Relaxed structures from a DFT study of Sn on Hf's site in HfO2 (Pca21)

They can include metastable forms and reference structures, such as a clean host or a free molecule. Learned potentials proposed many of the starting structures, and made any amorphous part.

A periodic cell (Hf63O128Sn, charge -2), relaxed in r2SCAN:
192
Lattice="0 10.0601 10.1175 0 10.0601 -10.1175 -10.4923 10.0601 0" pbc="T T T"
O -6.454 15.273 -8.856
O -3.849 14.923 -8.838
O -1.372 10.142 -8.743
O -9.01 19.834 -8.74
O -1.905 12.912 -8.316
O -7.126 17.911 -8.285
Hf -0.173 8.891 -7.58
Hf -2.8 11.214 -7.593
Hf -5.416 13.922 -7.585
Hf -8.043 16.266 -7.582
O -1.408 10.274 -6.273
O -4.042 14.907 -6.317
O -6.662 15.277 -6.321
O -9.293 19.928 -6.269
O -0.71 7.892 -5.76
O -3.324 12.234 -5.76
O -5.942 12.915 -5.789
O -8.569 17.264 -5.765
O -3.336 17.272 -5.776
O -5.954 17.952 -5.755
O -0.704 12.95 -5.724
O -8.534 22.262 -5.665
Hf -5.069 11.241 -5.05
Hf -10.317 16.27 -5.06
Hf -2.444 8.894 -5.047
Hf -7.686 13.912 -5.048
Hf -2.455 13.915 -5.04
Hf -5.076 16.271 -5.048
Hf -7.708 18.953 -5.041
Hf -10.319 21.307 -5.04
O -1.218 5.233 -3.81
O -3.826 9.882 -3.794
O -6.445 10.236 -3.798
O -1.203 10.257 -3.77
O -9.061 14.925 -3.807
O -3.83 14.911 -3.79
O -6.449 15.288 -3.79
O -1.203 15.27 -3.786
O -9.081 19.935 -3.767
O -3.837 19.924 -3.792
O -6.46 20.321 -3.784
O -9.074 24.974 -3.776
O -7.124 12.905 -3.286
O -1.898 17.903 -3.3
O -1.922 7.909 -3.233
O -4.531 12.236 -3.242
O -1.926 12.927 -3.225
O -9.796 17.273 -3.248
O -4.547 17.268 -3.239
O -7.177 17.961 -3.235
O -9.801 22.295 -3.209
O -7.172 22.999 -3.216
Hf -0.18 3.883 -2.54
Hf -2.811 6.231 -2.536
Hf -5.416 8.904 -2.517
Hf -0.169 8.896 -2.513
Hf -8.041 11.218 -2.516
Hf -2.788 11.235 -2.519
Hf -5.415 13.916 -2.524
Hf -0.174 13.925 -2.513
Hf -8.048 16.27 -2.524
Hf -2.793 16.267 -2.526
Hf -5.434 18.95 -2.516
Hf -8.05 21.306 -2.518
O -1.619 20.094 -1.385
O -1.435 5.371 -1.276
O -4.016 9.875 -1.265
O -6.582 10.306 -1.256
O -1.411 10.265 -1.256
O -4.03 14.904 -1.266
O -9.283 14.957 -1.286
O -6.654 15.295 -1.269
O -1.418 15.28 -1.262
O -9.295 19.948 -1.258
O -4.136 19.964 -1.256
O -6.701 20.308 -1.258
O -9.287 24.949 -1.255
O -0.746 3.13 -0.757
O -8.44 12.325 -0.829
O -3.352 7.231 -0.719
O -5.958 7.894 -0.733
O -0.695 7.93 -0.688
O -3.309 12.227 -0.708
O -0.704 12.925 -0.706
O -5.88 12.973 -0.689
O -8.589 17.284 -0.721
O -3.345 17.256 -0.732
O -5.965 17.946 -0.706
O -0.685 17.93 -0.687
O -8.574 22.297 -0.7
O -3.316 22.294 -0.708
O -5.951 22.987 -0.718
O -8.536 27.248 -0.638
Hf -2.462 3.902 -0.011
Hf -5.083 6.222 0.012
Hf -7.702 8.907 -0.001
Hf -2.452 8.898 0.005
Hf -5.069 11.245 0.005
Sn -10.379 11.361 0.044
Hf -7.681 13.936 0.002
Hf -2.45 13.919 0.007
Hf -10.339 16.268 -0.005
Hf -5.074 16.262 0.002
Hf -2.487 18.925 0.039
Hf -7.712 18.951 0.007
Hf -10.325 21.3 0.007
Hf -5.095 21.304 0.014
Hf -7.697 23.985 0.006
Hf -10.314 26.322 0.031
O -1.236 5.251 1.271
O -3.828 9.88 1.266
O -6.437 10.242 1.269
O -1.212 10.259 1.266
O -9.094 14.902 1.261
O -3.84 14.895 1.264
O -1.206 15.243 1.265
O -6.455 15.298 1.278
O -9.09 19.933 1.258
O -3.906 19.915 1.265
O -6.482 20.318 1.269
O -9.073 24.94 1.279
O -4.534 7.216 1.81
O -1.928 7.9 1.818
O -4.539 12.234 1.834
O -7.15 12.909 1.802
O -1.923 12.911 1.819
O -9.791 17.265 1.817
O -4.547 17.262 1.813
O -1.898 17.856 1.814
O -7.178 17.951 1.819
O -9.791 22.289 1.816
O -4.537 22.299 1.816
O -7.159 22.976 1.808
O -9.798 27.289 1.854
O -9.738 12.268 2.064
Hf -2.803 6.215 2.539
Hf -5.426 8.886 2.54
Hf -0.177 8.891 2.525
Hf -2.8 11.232 2.54
Hf -5.434 13.911 2.536
Hf -0.172 13.911 2.542
Hf -2.803 16.242 2.544
Hf -8.056 16.262 2.538
Hf -5.433 18.948 2.527
Hf -8.048 21.295 2.529
Hf -0.198 3.879 2.564
Hf -8.047 11.221 2.564
O -1.429 5.232 3.811
O -4.041 9.875 3.798
O -6.656 10.239 3.81
O -1.415 10.246 3.788
O -9.29 14.913 3.813
O -4.053 14.895 3.804
O -6.673 15.277 3.799
O -1.419 15.274 3.792
O -9.287 19.939 3.767
O -4.038 19.93 3.795
O -6.663 20.313 3.796
O -9.292 24.962 3.8
O -0.7 7.887 4.326
O -5.954 12.919 4.348
O -0.712 12.921 4.342
O -8.579 17.27 4.348
O -5.954 17.946 4.334
O -8.573 22.305 4.324
O -3.331 12.228 4.353
O -3.328 17.262 4.353
Hf -2.438 8.886 5.07
Hf -5.079 11.232 5.063
Hf -7.701 13.922 5.085
Hf -2.454 13.913 5.07
Hf -10.322 16.28 5.089
Hf -5.082 16.269 5.062
Hf -7.701 18.953 5.066
Hf -10.317 21.292 5.061
O -1.201 10.255 6.307
O -3.838 14.908 6.327
O -6.451 15.284 6.329
O -9.085 19.967 6.261
O -4.564 12.238 6.865
O -1.929 12.918 6.862
O -9.787 17.266 6.894
O -4.554 17.281 6.86
O -7.165 17.947 6.866
O -9.784 22.316 6.86
Hf -0.172 8.903 7.64
Hf -2.821 11.226 7.593
Hf -5.421 13.925 7.595
Hf -8.046 16.283 7.622
O -9.058 19.711 8.718
O -4.043 14.92 8.856
O -6.654 15.279 8.853

A periodic cell (Hf63O128Sn, charge -1, atomic moments summing to 0.9 μB), relaxed in r2SCAN:
192
Lattice="0 10.0601 10.1175 0 10.0601 -10.1175 -10.4923 10.0601 0" pbc="T T T"
O -6.454 15.276 -8.853
O -1.284 10.209 -8.809
O -3.842 14.915 -8.843
O -9.042 19.898 -8.795
O -1.912 12.921 -8.305
O -7.149 17.931 -8.294
Hf -0.171 8.889 -7.583
Hf -2.796 11.226 -7.591
Hf -5.419 13.917 -7.583
Hf -8.043 16.267 -7.58
O -1.41 10.259 -6.303
O -4.044 14.906 -6.319
O -6.662 15.275 -6.322
O -9.286 19.93 -6.296
O -0.705 7.89 -5.766
O -3.325 12.234 -5.767
O -5.947 12.916 -5.778
O -8.573 17.263 -5.769
O -3.336 17.269 -5.78
O -5.955 17.948 -5.767
O -0.703 12.934 -5.749
O -8.552 22.28 -5.721
Hf -2.446 8.89 -5.052
Hf -5.069 11.236 -5.054
Hf -10.318 16.265 -5.056
Hf -10.318 21.3 -5.05
Hf -7.694 13.912 -5.048
Hf -2.452 13.914 -5.046
Hf -5.075 16.269 -5.048
Hf -7.704 18.947 -5.045
O -1.21 5.223 -3.799
O -3.826 9.878 -3.794
O -6.448 10.242 -3.796
O -1.203 10.251 -3.785
O -9.069 14.912 -3.798
O -3.829 14.905 -3.792
O -6.45 15.28 -3.792
O -1.202 15.269 -3.789
O -9.079 19.935 -3.781
O -3.833 19.926 -3.793
O -6.457 20.313 -3.789
O -9.073 24.97 -3.783
O -7.145 12.91 -3.259
O -1.904 17.916 -3.285
O -1.919 7.896 -3.24
O -4.535 12.234 -3.245
O -1.921 12.92 -3.236
O -9.792 17.267 -3.247
O -4.546 17.265 -3.241
O -7.173 17.952 -3.241
O -9.794 22.293 -3.229
O -7.17 22.987 -3.231
Hf -0.175 3.862 -2.529
Hf -2.801 6.214 -2.527
Hf -5.415 8.893 -2.522
Hf -0.169 8.89 -2.52
Hf -8.045 11.217 -2.519
Hf -2.791 11.233 -2.522
Hf -5.418 13.914 -2.52
Hf -0.172 13.919 -2.518
Hf -8.046 16.265 -2.523
Hf -2.793 16.267 -2.527
Hf -5.428 18.947 -2.519
Hf -8.046 21.298 -2.521
O -1.425 5.279 -1.269
O -4.024 9.872 -1.266
O -6.612 10.276 -1.261
O -1.413 10.253 -1.263
O -9.283 14.929 -1.274
O -4.034 14.901 -1.264
O -6.658 15.287 -1.266
O -1.418 15.274 -1.264
O -9.294 19.941 -1.261
O -4.099 19.949 -1.258
O -1.537 20.178 -1.345
O -6.687 20.307 -1.26
O -9.288 24.954 -1.259
O -8.508 12.27 -0.756
O -0.725 2.997 -0.724
O -3.338 7.215 -0.717
O -5.954 7.89 -0.727
O -0.704 7.904 -0.706
O -3.32 12.229 -0.715
O -5.918 12.943 -0.702
O -0.706 12.919 -0.712
O -8.585 17.273 -0.72
O -3.338 17.259 -0.728
O -5.96 17.945 -0.71
O -0.699 17.929 -0.703
O -8.576 22.296 -0.71
O -3.324 22.293 -0.712
O -5.954 22.981 -0.719
O -8.55 27.278 -0.671
Hf -2.461 3.875 0.002
Hf -5.08 6.213 0.007
Hf -7.702 8.901 -0.004
Hf -2.451 8.892 0.006
Hf -5.072 11.238 0.005
Hf -7.684 13.93 0.007
Hf -2.451 13.917 0.007
Hf -10.329 16.265 0
Hf -5.073 16.264 0.003
Hf -7.706 18.946 0.005
Hf -2.467 18.939 0.014
Hf -10.323 21.297 0.007
Hf -5.084 21.299 0.009
Hf -7.697 23.98 0.007
Hf -10.316 26.325 0.018
Sn -10.318 11.331 0.076
O -1.223 5.239 1.27
O -3.829 9.877 1.263
O -6.442 10.245 1.269
O -1.208 10.252 1.262
O -9.084 14.905 1.264
O -3.832 14.902 1.264
O -6.453 15.287 1.272
O -1.206 15.263 1.266
O -9.082 19.935 1.26
O -3.865 19.924 1.266
O -6.466 20.311 1.266
O -9.074 24.952 1.273
O -4.539 7.21 1.81
O -1.924 7.895 1.815
O -4.538 12.236 1.821
O -7.154 12.916 1.811
O -1.918 12.913 1.815
O -9.789 17.265 1.813
O -4.541 17.264 1.811
O -1.909 17.913 1.82
O -7.169 17.951 1.817
O -9.788 22.292 1.814
O -4.538 22.297 1.815
O -7.161 22.975 1.81
O -9.791 27.308 1.834
O -9.757 12.262 1.946
Hf -2.801 6.212 2.537
Hf -5.424 8.885 2.537
Hf -0.174 8.888 2.527
Hf -2.799 11.233 2.537
Hf -5.422 13.915 2.537
Hf -0.172 13.914 2.539
Hf -8.048 16.268 2.538
Hf -2.798 16.258 2.54
Hf -5.423 18.947 2.532
Hf -8.044 21.294 2.532
Hf -0.19 3.883 2.557
Hf -8.03 11.23 2.558
O -1.426 5.226 3.805
O -4.041 9.875 3.794
O -6.657 10.242 3.806
O -1.415 10.245 3.785
O -9.289 14.913 3.807
O -4.045 14.901 3.8
O -6.668 15.278 3.797
O -1.418 15.275 3.795
O -9.287 19.937 3.777
O -4.037 19.933 3.793
O -6.661 20.31 3.793
O -9.291 24.963 3.798
O -0.703 7.887 4.33
O -3.329 12.231 4.346
O -5.953 12.915 4.343
O -0.709 12.918 4.341
O -8.576 17.269 4.347
O -3.326 17.264 4.349
O -5.951 17.946 4.339
O -8.573 22.299 4.332
Hf -2.442 8.885 5.067
Hf -5.073 11.233 5.067
Hf -7.696 13.921 5.078
Hf -2.451 13.913 5.07
Hf -10.321 16.278 5.083
Hf -5.075 16.267 5.065
Hf -7.696 18.951 5.063
Hf -10.318 21.292 5.062
O -1.202 10.248 6.306
O -3.831 14.906 6.326
O -6.449 15.281 6.327
O -9.079 19.953 6.283
O -4.556 12.236 6.866
O -1.922 12.915 6.867
O -9.785 17.264 6.886
O -4.544 17.271 6.868
O -7.164 17.95 6.87
O -9.783 22.302 6.868
Hf -0.173 8.902 7.622
Hf -2.807 11.225 7.592
Hf -5.419 13.919 7.594
Hf -8.042 16.276 7.611
O -9.156 19.809 8.784
O -4.043 14.911 8.856
O -6.659 15.275 8.854

A periodic cell (Hf31O64Sn, charge +2), relaxed in HSE06:
96
Lattice="10.4923 0 0 5.2462 -10.0601 0 5.2462 0 -10.1175" pbc="T T T"
Hf 15.958 -9.016 -10.067
Hf 18.516 -6.205 -10.086
Hf 10.619 -3.832 -10.079
Hf 15.933 -3.825 -10.101
Hf 13.264 -1.217 -10.086
Hf 8.029 -1.146 -10.082
Sn 10.501 -8.932 -10.022
Hf 13.242 -5.943 -9.933
O 19.723 -9.876 -8.806
O 14.49 -9.845 -8.833
O 17.152 -5.205 -8.839
O 11.868 -5.105 -8.757
O 9.264 -4.842 -8.831
O 14.534 -4.778 -8.816
O 6.607 -0.18 -8.831
O 11.878 -0.188 -8.824
O 11.296 -7.776 -8.513
O 16.436 -7.873 -8.329
O 8.597 -7.222 -8.324
O 13.827 -7.126 -8.26
O 5.953 -2.855 -8.291
O 11.175 -2.811 -8.272
O 8.558 -2.147 -8.302
O 13.808 -2.133 -8.255
Hf 12.947 -8.856 -7.583
Hf 10.317 -6.181 -7.567
Hf 7.692 -3.836 -7.555
Hf 18.17 -8.868 -7.54
Hf 15.579 -6.197 -7.541
Hf 12.927 -3.776 -7.486
Hf 5.084 -1.182 -7.54
Hf 10.292 -1.157 -7.533
O 9.074 -9.863 -6.306
O 14.309 -9.839 -6.292
O 6.458 -5.195 -6.299
O 11.686 -5.187 -6.28
O 9.081 -4.825 -6.31
O 14.323 -4.826 -6.295
O 6.455 -0.15 -6.31
O 11.688 -0.164 -6.291
O 7.141 -7.873 -5.769
O 12.367 -7.84 -5.834
O 9.767 -7.203 -5.835
O 7.15 -2.834 -5.753
O 4.531 -2.169 -5.752
O 9.762 -2.145 -5.753
O 15.031 -7.183 -5.748
O 12.382 -2.834 -5.727
Hf 10.658 -8.858 -5.054
Hf 8.028 -6.187 -5.061
Hf 15.891 -8.869 -5.015
Hf 13.277 -6.188 -5.049
Hf 5.411 -3.855 -5.025
Hf 10.638 -3.823 -5.032
Hf 8.026 -1.152 -5.024
Hf 13.285 -1.161 -5.047
O 9.279 -9.877 -3.803
O 14.526 -9.86 -3.753
O 6.655 -5.22 -3.761
O 11.882 -5.206 -3.773
O 9.261 -4.816 -3.785
O 14.508 -4.833 -3.772
O 6.642 -0.167 -3.773
O 11.896 -0.217 -3.763
O 11.209 -7.858 -3.262
O 8.654 -7.211 -3.345
O 13.836 -7.211 -3.254
O 6.029 -7.868 -3.209
O 5.963 -2.878 -3.208
O 11.179 -2.854 -3.206
O 3.336 -2.171 -3.244
O 8.579 -2.151 -3.199
Hf 7.792 -8.914 -2.639
Hf 10.338 -6.141 -2.599
Hf 12.932 -8.875 -2.513
Hf 5.077 -6.202 -2.528
Hf 7.698 -3.853 -2.504
Hf 12.944 -3.842 -2.516
Hf 5.074 -1.193 -2.52
Hf 10.317 -1.147 -2.486
O 9.106 -9.934 -1.286
O 6.46 -9.944 -1.225
O 14.27 -9.885 -1.225
O 6.452 -5.262 -1.193
O 11.677 -5.228 -1.238
O 3.818 -4.869 -1.239
O 9.111 -4.855 -1.238
O 6.474 -0.241 -1.239
O 8.09 -7.719 -0.833
O 9.51 -7.378 -0.769
O 12.278 -7.846 -0.733
O 4.567 -7.249 -0.734
O 7.182 -2.924 -0.664
O 1.895 -2.794 -0.742
O 4.533 -2.172 -0.698
O 9.805 -2.123 -0.67

A periodic cell (Hf31O64Sn), relaxed in HSE06:
96
Lattice="10.4923 0 0 5.2462 -10.0601 0 5.2462 0 -10.1175" pbc="T T T"
Sn 10.694 -8.861 -10.059
Hf 15.905 -8.889 -10.11
Hf 13.285 -6.197 -10.104
Hf 18.527 -6.22 -10.097
Hf 10.662 -3.862 -10.11
Hf 15.909 -3.86 -10.112
Hf 8.038 -1.179 -10.107
O 19.797 -9.852 -8.889
O 14.531 -9.876 -8.849
O 11.902 -5.215 -8.845
O 17.148 -5.221 -8.846
O 9.278 -4.836 -8.845
O 14.524 -4.835 -8.845
O 6.66 -0.177 -8.844
O 11.913 -0.184 -8.849
O 11.205 -7.881 -8.275
O 16.445 -7.887 -8.306
O 8.575 -7.191 -8.291
O 13.826 -7.198 -8.303
O 5.955 -2.86 -8.306
O 11.202 -2.856 -8.309
O 8.574 -2.167 -8.3
O 13.823 -2.148 -8.298
Hf 12.962 -8.883 -7.568
Hf 18.194 -8.878 -7.584
Hf 10.32 -6.191 -7.57
Hf 15.571 -6.199 -7.578
Hf 7.699 -3.859 -7.579
Hf 12.948 -3.847 -7.579
Hf 5.086 -1.174 -7.585
Hf 10.329 -1.175 -7.58
O 9.088 -9.873 -6.337
O 14.336 -9.875 -6.321
O 6.461 -5.22 -6.316
O 11.709 -5.213 -6.315
O 9.082 -4.84 -6.314
O 14.329 -4.839 -6.317
O 6.467 -0.192 -6.318
O 11.711 -0.189 -6.319
O 7.168 -7.894 -5.776
O 12.415 -7.892 -5.768
O 9.79 -7.196 -5.765
O 15.034 -7.203 -5.779
O 7.163 -2.863 -5.774
O 12.41 -2.857 -5.775
O 4.545 -2.168 -5.776
O 9.79 -2.172 -5.778
Hf 10.666 -8.888 -5.053
Hf 15.91 -8.889 -5.053
Hf 8.042 -1.177 -5.051
Hf 13.289 -1.173 -5.056
Hf 8.039 -6.207 -5.046
Hf 13.291 -6.203 -5.046
Hf 5.416 -3.859 -5.048
Hf 10.664 -3.854 -5.042
O 9.276 -9.873 -3.797
O 14.527 -9.876 -3.801
O 6.656 -5.223 -3.787
O 11.906 -5.221 -3.787
O 9.281 -4.848 -3.788
O 14.53 -4.849 -3.784
O 6.655 -0.193 -3.79
O 11.903 -0.198 -3.784
O 5.953 -7.893 -3.256
O 3.327 -2.178 -3.251
O 8.575 -2.18 -3.254
O 11.191 -7.893 -3.247
O 8.568 -7.203 -3.237
O 13.823 -7.207 -3.245
O 5.951 -2.863 -3.245
O 11.197 -2.866 -3.237
Hf 7.687 -8.889 -2.521
Hf 12.946 -8.893 -2.523
Hf 5.082 -6.218 -2.521
Hf 10.321 -6.208 -2.52
Hf 7.698 -3.861 -2.522
Hf 12.946 -3.863 -2.518
Hf 5.071 -1.177 -2.527
Hf 10.312 -1.17 -2.517
O 9.068 -9.883 -1.264
O 14.286 -9.912 -1.291
O 6.456 -5.222 -1.259
O 11.703 -5.224 -1.257
O 3.836 -4.873 -1.255
O 9.08 -4.847 -1.258
O 6.436 -0.191 -1.26
O 1.182 -0.168 -1.244
O 7.158 -7.888 -0.708
O 12.401 -7.894 -0.717
O 4.537 -7.233 -0.704
O 9.777 -7.207 -0.717
O 1.918 -2.862 -0.717
O 7.159 -2.864 -0.721
O 4.532 -2.182 -0.722
O 9.783 -2.184 -0.717
Hf 8.035 -1.176 -0.007

A periodic cell (Hf31O64Sn, charge -1, net moment 1 μB), relaxed in HSE06:
96
Lattice="10.4923 0 0 5.2462 -10.0601 0 5.2462 0 -10.1175" pbc="T T T"
Hf 15.908 -8.89 -10.113
Hf 13.301 -6.197 -10.113
Hf 18.532 -6.196 -10.114
Hf 15.917 -3.864 -10.104
Hf 13.279 -1.182 -10.111
Sn 10.669 -8.794 -10.038
O 14.522 -9.873 -8.852
O 11.895 -5.232 -8.852
O 11.877 -0.206 -8.858
O 19.707 -9.905 -8.816
O 17.143 -5.23 -8.836
O 9.269 -4.831 -8.848
O 14.526 -4.849 -8.844
O 6.682 -0.226 -8.802
O 16.45 -7.9 -8.293
O 8.586 -7.202 -8.3
O 13.831 -7.21 -8.303
O 5.947 -2.877 -8.285
O 11.203 -2.874 -8.303
O 8.583 -2.18 -8.29
O 13.828 -2.199 -8.294
O 11.223 -7.88 -8.182
Hf 12.958 -8.902 -7.565
Hf 18.193 -8.903 -7.595
Hf 10.31 -6.186 -7.565
Hf 15.573 -6.211 -7.58
Hf 7.698 -3.857 -7.58
Hf 12.946 -3.867 -7.579
Hf 5.08 -1.171 -7.586
Hf 10.321 -1.182 -7.596
O 9.096 -9.864 -6.306
O 14.348 -9.883 -6.322
O 6.462 -5.227 -6.313
O 11.711 -5.225 -6.308
O 9.082 -4.841 -6.311
O 14.334 -4.847 -6.319
O 6.466 -0.199 -6.299
O 11.721 -0.201 -6.338
O 7.178 -7.898 -5.772
O 9.801 -7.19 -5.751
O 15.042 -7.201 -5.771
O 7.17 -2.868 -5.769
O 12.419 -2.871 -5.763
O 4.548 -2.171 -5.769
O 9.8 -2.175 -5.778
O 12.44 -7.919 -5.721
Hf 15.922 -8.897 -5.061
Hf 5.422 -3.859 -5.052
Hf 13.293 -1.174 -5.054
Hf 10.668 -8.892 -5.046
Hf 8.044 -6.216 -5.041
Hf 13.296 -6.211 -5.039
Hf 10.665 -3.853 -5.037
Hf 8.052 -1.182 -5.048
O 9.281 -9.881 -3.786
O 14.533 -9.87 -3.809
O 6.665 -5.216 -3.792
O 11.907 -5.224 -3.784
O 9.285 -4.851 -3.788
O 14.528 -4.843 -3.794
O 6.658 -0.206 -3.784
O 11.898 -0.181 -3.827
O 8.587 -2.195 -3.272
O 5.953 -7.891 -3.248
O 11.189 -7.903 -3.23
O 8.581 -7.208 -3.241
O 13.821 -7.2 -3.23
O 5.949 -2.865 -3.243
O 11.195 -2.868 -3.231
O 3.326 -2.17 -3.241
Hf 7.692 -8.91 -2.514
Hf 12.945 -8.906 -2.524
Hf 5.081 -6.203 -2.523
Hf 10.325 -6.212 -2.521
Hf 7.704 -3.857 -2.526
Hf 12.944 -3.851 -2.514
Hf 5.079 -1.172 -2.516
Hf 10.325 -1.161 -2.498
O 14.23 -9.995 -1.34
O 9.113 -9.849 -1.257
O 6.471 -5.209 -1.267
O 11.717 -5.233 -1.261
O 3.844 -4.8 -1.267
O 9.091 -4.839 -1.264
O 1.33 -0.307 -1.327
O 6.432 -0.186 -1.257
O 7.223 -7.868 -0.739
O 12.436 -7.908 -0.701
O 9.822 -7.177 -0.699
O 4.538 -7.083 -0.71
O 1.937 -2.904 -0.674
O 7.16 -2.866 -0.724
O 4.545 -2.161 -0.709
O 9.799 -2.19 -0.701
Hf 5.412 -3.86 -0.001
Hf 2.786 -1.164 -0.005

A periodic cell (Hf31O64Sn, charge -2), relaxed in HSE06:
96
Lattice="10.4923 0 0 5.2462 -10.0601 0 5.2462 0 -10.1175" pbc="T T T"
Hf 15.902 -8.881 -10.114
Sn 10.612 -8.765 -10.068
Hf 15.919 -3.862 -10.094
Hf 13.263 -1.192 -10.092
O 14.516 -9.871 -8.851
O 11.887 -5.244 -8.859
O 9.257 -4.829 -8.853
O 11.839 -0.218 -8.864
O 17.137 -5.238 -8.832
O 14.529 -4.861 -8.845
O 19.619 -9.981 -8.748
O 6.716 -0.295 -8.743
O 16.453 -7.906 -8.284
O 8.597 -7.218 -8.32
O 13.837 -7.224 -8.315
O 5.94 -2.894 -8.269
O 11.204 -2.884 -8.301
O 13.838 -2.263 -8.303
O 8.599 -2.203 -8.285
O 11.248 -7.873 -8.051
Hf 12.943 -8.915 -7.559
Hf 18.191 -8.919 -7.601
Hf 10.303 -6.195 -7.563
Hf 15.568 -6.218 -7.585
Hf 7.692 -3.861 -7.585
Hf 12.941 -3.889 -7.579
Hf 5.077 -1.171 -7.586
Hf 10.314 -1.188 -7.606
O 11.726 -0.207 -6.35
O 9.1 -9.851 -6.276
O 14.353 -9.89 -6.322
O 6.459 -5.231 -6.314
O 11.707 -5.236 -6.302
O 14.334 -4.853 -6.322
O 9.079 -4.84 -6.312
O 6.46 -0.206 -6.273
O 7.179 -7.897 -5.776
O 15.044 -7.2 -5.774
O 7.172 -2.866 -5.77
O 12.421 -2.876 -5.759
O 4.546 -2.172 -5.769
O 9.803 -2.177 -5.778
O 12.467 -7.944 -5.661
O 9.805 -7.178 -5.737
Hf 15.925 -8.9 -5.067
Hf 5.424 -3.856 -5.06
Hf 13.294 -1.172 -5.051
Hf 10.669 -8.886 -5.044
Hf 8.048 -6.22 -5.041
Hf 13.295 -6.215 -5.036
Hf 10.665 -3.853 -5.039
Hf 8.054 -1.179 -5.044
O 11.891 -0.169 -3.855
O 9.286 -9.883 -3.777
O 14.535 -9.86 -3.812
O 6.674 -5.2 -3.802
O 11.905 -5.223 -3.783
O 9.287 -4.846 -3.79
O 14.524 -4.834 -3.808
O 6.658 -0.209 -3.772
O 5.95 -7.876 -3.26
O 8.598 -7.21 -3.264
O 8.591 -2.204 -3.29
O 11.182 -7.905 -3.215
O 13.818 -7.189 -3.228
O 5.945 -2.858 -3.248
O 11.184 -2.861 -3.234
O 3.323 -2.164 -3.243
Hf 7.693 -8.91 -2.515
Hf 12.938 -8.901 -2.526
Hf 5.08 -6.183 -2.535
Hf 10.325 -6.207 -2.525
Hf 7.702 -3.852 -2.531
Hf 12.934 -3.835 -2.517
Hf 5.079 -1.164 -2.506
Hf 10.324 -1.156 -2.488
O 1.415 -0.398 -1.396
O 8.912 -0.014 -1.382
O 9.128 -9.818 -1.25
O 6.476 -5.185 -1.282
O 11.723 -5.228 -1.266
O 9.096 -4.827 -1.27
O 3.843 -4.709 -1.285
O 6.411 -0.171 -1.252
O 7.296 -7.813 -0.817
O 12.462 -7.914 -0.691
O 9.864 -7.144 -0.689
O 4.524 -6.942 -0.747
O 7.152 -2.862 -0.733
O 9.807 -2.191 -0.692
O 4.554 -2.138 -0.693
O 1.939 -2.919 -0.649
Hf 8.062 -6.193 -0.004
Hf 13.288 -6.17 -0.017
Hf 5.403 -3.863 -0.009
Hf 2.782 -1.155 -0.005

A periodic cell (Hf31O64Sn, charge +1, net moment 1 μB), relaxed in HSE06:
96
Lattice="10.4923 0 0 5.2462 -10.0601 0 5.2462 0 -10.1175" pbc="T T T"
Hf 15.911 -8.902 -10.099
Hf 13.288 -6.204 -10.096
Hf 18.465 -6.13 -10.054
Hf 10.668 -3.861 -10.111
Hf 15.887 -3.84 -10.104
Hf 8.064 -1.197 -10.111
Sn 10.741 -8.98 -10.022
O 14.553 -9.876 -8.854
O 19.804 -9.869 -8.878
O 9.279 -4.839 -8.854
O 11.926 -0.177 -8.85
O 11.905 -5.219 -8.847
O 17.134 -5.194 -8.825
O 14.52 -4.846 -8.848
O 6.684 -0.203 -8.83
O 11.195 -7.89 -8.296
O 16.46 -7.869 -8.329
O 8.577 -7.179 -8.299
O 13.826 -7.208 -8.306
O 5.949 -2.857 -8.296
O 11.204 -2.856 -8.32
O 8.584 -2.167 -8.3
O 13.825 -2.161 -8.31
Hf 12.964 -8.881 -7.559
Hf 18.201 -8.867 -7.583
Hf 10.321 -6.2 -7.566
Hf 15.563 -6.203 -7.569
Hf 7.699 -3.834 -7.559
Hf 12.943 -3.845 -7.578
Hf 5.078 -1.185 -7.563
Hf 10.34 -1.178 -7.573
O 9.082 -9.867 -6.33
O 14.337 -9.87 -6.324
O 6.459 -5.215 -6.312
O 11.706 -5.215 -6.311
O 9.084 -4.837 -6.318
O 14.324 -4.838 -6.322
O 6.465 -0.187 -6.313
O 11.711 -0.181 -6.319
O 7.161 -7.884 -5.787
O 12.411 -7.889 -5.771
O 9.787 -7.195 -5.767
O 15.027 -7.197 -5.775
O 7.159 -2.852 -5.774
O 12.404 -2.852 -5.78
O 4.534 -2.162 -5.773
O 9.788 -2.171 -5.776
Hf 15.912 -8.882 -5.056
Hf 8.044 -6.208 -5.053
Hf 13.275 -6.196 -5.053
Hf 5.414 -3.841 -5.063
Hf 8.043 -1.171 -5.056
Hf 13.28 -1.169 -5.053
Hf 10.659 -8.887 -5.049
Hf 10.663 -3.851 -5.041
O 9.268 -9.866 -3.792
O 14.519 -9.869 -3.803
O 6.647 -5.218 -3.794
O 11.903 -5.223 -3.776
O 9.272 -4.843 -3.787
O 14.521 -4.828 -3.805
O 6.649 -0.198 -3.794
O 11.896 -0.188 -3.784
O 5.958 -7.881 -3.264
O 8.573 -2.175 -3.252
O 11.205 -7.891 -3.24
O 8.567 -7.203 -3.239
O 13.845 -7.201 -3.242
O 5.947 -2.864 -3.247
O 11.198 -2.864 -3.234
O 3.321 -2.171 -3.241
Hf 5.097 -6.17 -2.611
Hf 7.689 -8.89 -2.524
Hf 12.956 -8.899 -2.55
Hf 10.314 -6.211 -2.523
Hf 12.939 -3.854 -2.512
Hf 7.696 -3.849 -2.524
Hf 5.07 -1.171 -2.53
Hf 10.313 -1.17 -2.528
O 9.072 -9.876 -1.258
O 14.318 -9.886 -1.281
O 6.42 -5.256 -1.253
O 3.832 -4.917 -1.265
O 9.059 -4.856 -1.256
O 6.454 -0.17 -1.261
O 11.678 -5.216 -1.24
O 1.21 -0.203 -1.244
O 7.091 -7.88 -0.707
O 12.517 -7.858 -0.728
O 4.507 -7.33 -0.723
O 9.791 -7.224 -0.717
O 1.929 -2.881 -0.698
O 7.163 -2.871 -0.724
O 4.541 -2.189 -0.732
O 9.784 -2.175 -0.726
Hf 8.04 -1.176 -0.005
